Relaxed structures: LiAlPBr

In LiAlPBr, every Br atom was replaced by Cl or I. Each began in the structure of LiAlPBr, and the atoms and the lattice relaxed within its symmetry.

LiAlPCl (R3m), held on the lattice of LiAlPBr, relaxed in LDA (Quantum ESPRESSO):
{"group": "R3m", "cell": {"a": 4.107, "c": 18.547}, "sites": [["Al", "3a", 0, 0, 0.4842], ["Cl", "3a", 0, 0, 0.8776], ["Li", "3a", 0, 0, 0.02], ["P", "3a", 0, 0, 0.3682]]}
